Relaxed structures: ZrPtS3Se

In ZrPtS3Se, a fraction x of the Zr atoms was replaced by Hf. Every composition used one cell of 12 atoms with 2 of these sites, and the atoms and the lattice relaxed.

ZrPtS3Se (Cm), relaxed in r2SCAN+D3(BJ) (our DFT code):
{"group": "Cm", "cell": {"a": 6.307, "b": 3.642, "c": 11.207, "beta": 90.0}, "sites": [["Pt", "2a", 0.5, 0.5, 0.9929], ["S", "2a", 0.1666, 0.5, 0.8859], ["S", "2a", 0.1667, 0.5, 0.3733], ["S", "2a", 0.3334, 0, 0.6331], ["Se", "2a", 0.3334, 0, 0.1109], ["Zr", "2a", 0, 0, 0.5039]]}

ZrPtS3Se (Cm), relaxed in rVV10 (our DFT code):
{"group": "Cm", "cell": {"a": 6.403, "b": 3.698, "c": 11.176, "beta": 90.0}, "sites": [["Pt", "2a", 0.5, 0.5, 0.9927], ["S", "2a", 0.1666, 0.5, 0.8829], ["S", "2a", 0.1667, 0.5, 0.3719], ["S", "2a", 0.3334, 0, 0.6342], ["Se", "2a", 0.3334, 0, 0.1143], ["Zr", "2a", 0, 0, 0.504]]}

ZrPtS3Se (Cm), relaxed in BEEF-vdW (VASP) (doubtful: it relaxed to a cell whose proportions differ from the given one's by over 8%):
{"group": "Cm", "cell": {"a": 6.375, "b": 3.682, "c": 12.256, "beta": 90.0}, "sites": [["Pt", "2a", 0.4999, 0.5, 0.0072], ["S", "2a", 0.1666, 0.5, 0.1066], ["S", "2a", 0.1668, 0.5, 0.6154], ["S", "2a", 0.3334, 0, 0.3778], ["Se", "2a", 0.3333, 0, 0.8971], ["Zr", "2a", 0.0001, 0, 0.496]]}

ZrPtS3Se (Cm), relaxed in HSE06+D3(BJ) (our DFT code):
{"group": "Cm", "cell": {"a": 6.237, "b": 3.601, "c": 10.722, "beta": 90.06}, "sites": [["Pt", "2a", 0.5, 0.5, 0.0069], ["S", "2a", 0.1668, 0.5, 0.1177], ["S", "2a", 0.1669, 0.5, 0.6331], ["S", "2a", 0.3332, 0, 0.3614], ["Se", "2a", 0.3331, 0, 0.8845], ["Zr", "2a", 0, 0, 0.4964]]}

ZrPtS3Se (Cm), relaxed in rev-vdW-DF2 (CP2K):
{"group": "Cm", "cell": {"a": 6.316, "b": 3.648, "c": 11.108, "beta": 90.01}, "sites": [["Pt", "2a", 0.0001, 0, 0.9909], ["S", "2a", 0.1665, 0.5, 0.3725], ["S", "2a", 0.1667, 0.5, 0.8814], ["S", "2a", 0.3333, 0, 0.636], ["Se", "2a", 0.3335, 0, 0.1142], ["Zr", "2a", 0.4999, 0.5, 0.5049]]}

HfZrPt2S6Se2 (Cm), relaxed in rVV10 (our DFT code):
{"group": "Cm", "cell": {"a": 23.322, "b": 3.689, "c": 6.389, "beta": 105.9}, "sites": [["Hf", "2a", 0.2481, 0, 0.2481], ["Pt", "2a", 0.0037, 0.5, 0.5037], ["Pt", "2a", 0.0038, 0, 0.0038], ["S", "2a", 0.0586, 0, 0.3921], ["S", "2a", 0.0586, 0.5, 0.8919], ["S", "2a", 0.1832, 0, 0.8524], ["S", "2a", 0.1835, 0.5, 0.3476], ["S", "2a", 0.3133, 0.5, 0.1488], ["S", "2a", 0.3135, 0, 0.6446], ["Se", "2a", 0.4429, 0.5, 0.6097], ["Se", "2a", 0.4429, 0, 0.1095], ["Zr", "2a", 0.2478, 0.5, 0.7476]]}

HfZrPt2S6Se2 (Cm), relaxed in BEEF-vdW (VASP):
{"group": "Cm", "cell": {"a": 25.382, "b": 3.671, "c": 6.358, "beta": 104.49}, "sites": [["Hf", "2a", 0.2482, 0, 0.2486], ["Pt", "2a", 0.0035, 0.5, 0.5031], ["Pt", "2a", 0.0035, 0, 0.0031], ["S", "2a", 0.0533, 0.5, 0.2195], ["S", "2a", 0.0533, 0, 0.7194], ["S", "2a", 0.1893, 0, 0.5202], ["S", "2a", 0.1896, 0.5, 0.0263], ["S", "2a", 0.3072, 0.5, 0.4717], ["S", "2a", 0.3074, 0, 0.977], ["Se", "2a", 0.4484, 0.5, 0.2813], ["Se", "2a", 0.4484, 0, 0.7814], ["Zr", "2a", 0.2479, 0.5, 0.7485]]}

HfZrPt2S6Se2 (Cm), relaxed in HSE06+D3(BJ) (our DFT code):
{"group": "Cm", "cell": {"a": 22.426, "b": 3.595, "c": 6.227, "beta": 106.12}, "sites": [["Hf", "2a", 0.2483, 0, 0.2483], ["Pt", "2a", 0.0035, 0.5, 0.5035], ["Pt", "2a", 0.0035, 0, 0.0035], ["S", "2a", 0.0588, 0, 0.7252], ["S", "2a", 0.0588, 0.5, 0.2255], ["S", "2a", 0.1811, 0, 0.5125], ["S", "2a", 0.1813, 0.5, 0.0167], ["S", "2a", 0.3159, 0.5, 0.4809], ["S", "2a", 0.316, 0, 0.9843], ["Se", "2a", 0.4424, 0.5, 0.2756], ["Se", "2a", 0.4424, 0, 0.7759], ["Zr", "2a", 0.2481, 0.5, 0.7482]]}

HfZrPt2S6Se2 (Cm), relaxed in rev-vdW-DF2 (CP2K):
{"group": "Cm", "cell": {"a": 23.1, "b": 3.638, "c": 6.298, "beta": 105.81}, "sites": [["Hf", "2a", 0.2474, 0, 0.2474], ["Pt", "2a", 0.0047, 0.5, 0.5047], ["Pt", "2a", 0.0048, 0, 0.0048], ["S", "2a", 0.0597, 0.5, 0.8929], ["S", "2a", 0.0597, 0, 0.393], ["S", "2a", 0.1822, 0, 0.8522], ["S", "2a", 0.1825, 0.5, 0.346], ["S", "2a", 0.3129, 0.5, 0.1492], ["S", "2a", 0.3131, 0, 0.6434], ["Se", "2a", 0.4429, 0.5, 0.6096], ["Se", "2a", 0.4429, 0, 0.1096], ["Zr", "2a", 0.2473, 0.5, 0.7472]]}

HfPtS3Se (P3m1), relaxed in r2SCAN+D3(BJ) (our DFT code):
{"group": "P3m1", "cell": {"a": 3.622, "c": 11.31}, "sites": [["Hf", "1b", "1/3", "2/3", 0.5041], ["Pt", "1b", "1/3", "2/3", 0.9926], ["S", "1a", 0, 0, 0.6308], ["S", "1c", "2/3", "1/3", 0.3761], ["S", "1c", "2/3", "1/3", 0.8857], ["Se", "1a", 0, 0, 0.1106]]}

HfPtS3Se (started in P3m1), relaxed in rVV10 (our DFT code):
{"group": "Cm", "cell": {"a": 6.374, "b": 3.681, "c": 11.256, "beta": 90.0}, "sites": [["Hf", "2a", 0, 0, 0.5042], ["Pt", "2a", 0.5, 0.5, 0.9924], ["S", "2a", 0.1666, 0.5, 0.8826], ["S", "2a", 0.1667, 0.5, 0.3744], ["S", "2a", 0.3334, 0, 0.6324], ["Se", "2a", 0.3333, 0, 0.1141]]}

HfPtS3Se (started in P3m1), relaxed in BEEF-vdW (VASP):
{"group": "Cm", "cell": {"a": 6.339, "b": 3.66, "c": 12.322, "beta": 90.02}, "sites": [["Hf", "2a", 0.0005, 0, 0.5041], ["Pt", "2a", 0.4995, 0.5, 0.9926], ["S", "2a", 0.1661, 0.5, 0.893], ["S", "2a", 0.1671, 0.5, 0.3867], ["S", "2a", 0.3339, 0, 0.6204], ["Se", "2a", 0.3329, 0, 0.1032]]}

HfPtS3Se (started in P3m1), relaxed in HSE06+D3(BJ) (our DFT code):
{"group": "Cm", "cell": {"a": 6.217, "b": 3.59, "c": 10.818, "beta": 90.01}, "sites": [["Hf", "2a", 0, 0, 0.5038], ["Pt", "2a", 0.5, 0.5, 0.9929], ["S", "2a", 0.1666, 0.5, 0.8826], ["S", "2a", 0.1666, 0.5, 0.3691], ["S", "2a", 0.3334, 0, 0.6367], ["Se", "2a", 0.3334, 0, 0.1149]]}
